Orthorhombic ZrTiPt from first principles

ZrTiPt was built from ZrTiIr (Imma) by replacing Ir by Pt.

r2SCAN: meta-GGA DFT (our DFT code), gave the structure
PBEsol: plane-wave DFT (our DFT code), relaxed for itself

Computing times, on virtual CPUs of a shared AMD EPYC server
Method | k-points | One run
r2SCAN (our DFT code) | 10×10×10 | 72 s on 1 CPU
PBEsol (our DFT code) | 10×10×10 | 59 s on 1 CPU
OFR2 (VASP) | 10×10×10 | not given
revTPSS (VASP) | 10×10×10 | not given
HSE06 (our DFT code) | 8×8×8 | 97 s on 8 CPUs
HISS (our DFT code) | 8×8×8 | 66 s on 8 CPUs
PBEsol+DMFT (w2dynamics) | 8×8×8 | not given
One run is the wall time to compute the 6-atom cell from scratch, at fixed geometry with those k-points, plus any analysis of its bands, orbitals and charges, which differs between methods. DMFT's k-points and times are for primitive cells, which can have fewer atoms, and one run covers its bands and all the iterations of its loop.

The plasma energy is the unscreened one, from the bands' slopes on the Fermi surface, which was sampled on a fine grid of its own, and not on the k-mesh. It is not the plasmon's energy, which is shifted by transitions between bands. Among metals that have been measured, Drude fits to optical data mostly come within 10% of such values for simple and noble metals. They are up to about 40% lower for transition metals and their compounds, and lower still for strongly correlated ones. The mean over directions is a root mean square. Spin-orbit coupling can matter with Pt: in tests on metals with 5d elements, it lowered the plasma energy by 5% typically and 17% at most. The resistivity is only the part that phonons cause in a perfect, ordered crystal, by the Boltzmann equation with harmonic phonons and no thermal expansion. In tests, half of 74 compounds measured 1.1 to 2 times r2SCAN's value, or 1.2 to 2.1 times PBEsol's, in part from their defects. A quarter measured more, carbides often several times as much, and a few about a third less than was computed. Spin-orbit coupling is left out, and can matter with Pt: in tests with Ta, W, Re, Ir and Pt, leaving it out put the resistivity 4 to 36% low. With a mean free path under about 3 nm a real metal's resistivity begins to saturate. That is left out, and may be why PBEsol puts titanium's and vanadium's about 25% high. Vanadium's is 60% high in r2SCAN, which makes its coupling too strong. The mean over directions is the inverse of the mean conductivity, and is near a polycrystal's value.

data_ZrTiPt
_symmetry_space_group_name_H-M 'Imma'
_symmetry_Int_Tables_number 74
_cell_length_a 5.353
_cell_length_b 5.431
_cell_length_c 7.373
_cell_angle_alpha 90
_cell_angle_beta 90
_cell_angle_gamma 90
loop_
_atom_site_label
_atom_site_fract_x
_atom_site_fract_y
_atom_site_fract_z
Ti1 0.25 0.25 0.25
Zr1 0 0.25 0.6262
Pt1 0 0 0

Method | Formation energy (eV/atom) | Volume per atom (Å³) | Resistivity from phonons at 300 K (mean over directions), in μΩ cm | Drude plasma energy (mean over directions), in eV
r2SCAN | −0.846 | 17.86 | 55.9 | 3.27
PBEsol | −0.803 | 17.40 | 62.6 | 3.19

It has no band gap in r2SCAN, and the states at the Fermi level are mainly Zr d and Ti d. It has none in HSE06 or HISS either. Dynamical mean-field theory (PBEsol+DMFT in w2dynamics; U = 3.7 eV and J = 0.57 eV on Ti d) describes the paramagnet at 600 K. Such results depend on U and J. The paramagnet is a Fermi liquid. It has a mass enhancement of 1.1 and no large unscreened d moment.

At 0 K, r2SCAN finds no imaginary vibration in a supercell of 48 atoms.